Relaxed structures: Sr2ZrTiO6

In Sr2ZrTiO6, a fraction x of the Sr atoms was replaced by Ca. Every composition used one cell of 10 atoms with 2 of these sites, and the atoms and the lattice relaxed.

SrCaZrTiO6 (I-4), unstable to distortion according to a learned potential, relaxed in PBE (VASP):
{"group": "I-4", "cell": {"a": 5.614, "c": 8.126}, "sites": [["Ca", "2d", 0, 0.5, 0.75], ["O", "4e", 0, 0, 0.2432], ["O", "8g", 0.1847, 0.6998, 0.9888], ["Sr", "2c", 0, 0.5, 0.25], ["Ti", "2a", 0, 0, 0], ["Zr", "2b", 0, 0, 0.5]]}
